Tetragonal Mn3Fe7Ni2Pd2 from first principles

This crystal was modelled from Mn3Fe7Pt2Pd2 (P4mm; itself made from FePd by substitution) by replacing Pt by Ni.

PBEsol: plane-wave DFT (our DFT code), gave the structure
SevenNet-l3i5: machine-learned potential, relaxed for itself
r2SCAN: meta-GGA DFT (VASP), at the PBEsol geometry
GAM: plane-wave DFT (VASP), at the PBEsol geometry

Computing times, on virtual CPUs of a shared AMD EPYC server
Method | k-points | One run
PBEsol (our DFT code) | 13×13×2 | 3.4 min on 2 CPUs
GAM (VASP) | 13×13×2 | not given
r2SCAN (VASP) | 13×13×2 | not given
SevenNet-l3i5 | n/a | under 1 s on 1 CPU
One run is the wall time to compute the 14-atom cell from scratch, at fixed geometry with those k-points, plus any analysis of its bands, orbitals and charges, which differs between methods.

The formation energy's elemental references include antiferromagnetic fcc Mn. GAM is a nonseparable gradient functional of the Minnesota family, made for molecules, including those with transition metals. The density of states is a broadened average over interpolated bands, and can be 20% or more from the value at the Fermi level itself. The spins were started parallel, and another order may lie lower. A review of the runs doubts the spin moment per atom and formation energy from r2SCAN (VASP) and GAM (VASP), as the result may owe much to the strain of another method's geometry.

The crystal is tetragonal (P4mm). Its primitive cell in POSCAR format:
Mn3Fe7Ni2Pd2
1.0
2.5244 0 0
0 2.5244 0
0 0 24.8148
Mn Fe Pd Ni
3 7 2 2
Direct
0.5 0.5 0.0765
0.5 0.5 0.3511
0.5 0.5 0.7845
0 0 0.0093
0 0 0.1445
0 0 0.2832
0 0 0.4189
0 0 0.5768
0 0 0.7156
0 0 0.8515
0.5 0.5 0.4978
0.5 0.5 0.9304
0.5 0.5 0.2138
0.5 0.5 0.646

At 0 K, SevenNet-l3i5 finds no imaginary vibration at the zone centre. In PBEsol it is unstable against its elements.

Property | Method and value
Formation energy (eV/atom) | SevenNet-l3i5 gives −0.060
Spin moment per atom (μB) | r2SCAN gives 2.23, GAM gives 2.24
Volume per atom (Å³) | SevenNet-l3i5 gives 11.72
Bulk modulus (GPa) | SevenNet-l3i5 gives 180
Density of states within 0.4 eV of E_F (states/eV per atom) | r2SCAN gives 0.53, GAM gives 0.69

The hybrid HISS in our DFT code has no result, as its electronic state failed the program's own checks. The hybrid HSE06 in our DFT code has no result, as its electronic state failed the program's own checks.